Relaxed structures: Pb2Hg3SeTe4

In Pb2Hg3SeTe4, every Pb atom was replaced by Mg or Zn. Each began in the structure of Pb2Hg3SeTe4, and the atoms and the lattice relaxed within its symmetry.

Mg2Hg3SeTe4 (Immm), unstable to distortion according to a learned potential, relaxed in PBEsol (VASP):
{"group": "Immm", "cell": {"a": 4.111, "b": 5.923, "c": 21.174}, "sites": [["Hg", "2a", 0, 0, 0], ["Hg", "4i", 0, 0, 0.2047], ["Mg", "4i", 0, 0, 0.4137], ["Se", "2d", 0, 0.5, 0], ["Te", "4j", 0, 0.5, 0.1898], ["Te", "4j", 0, 0.5, 0.4023]]}

Zn2Hg3SeTe4 (Immm), unstable to distortion according to a learned potential, relaxed in PBEsol (VASP):
{"group": "Immm", "cell": {"a": 4.072, "b": 5.763, "c": 20.922}, "sites": [["Hg", "2a", 0, 0, 0], ["Hg", "4i", 0, 0, 0.2079], ["Se", "2d", 0, 0.5, 0], ["Te", "4j", 0, 0.5, 0.1842], ["Te", "4j", 0, 0.5, 0.4022], ["Zn", "4i", 0, 0, 0.4135]]}
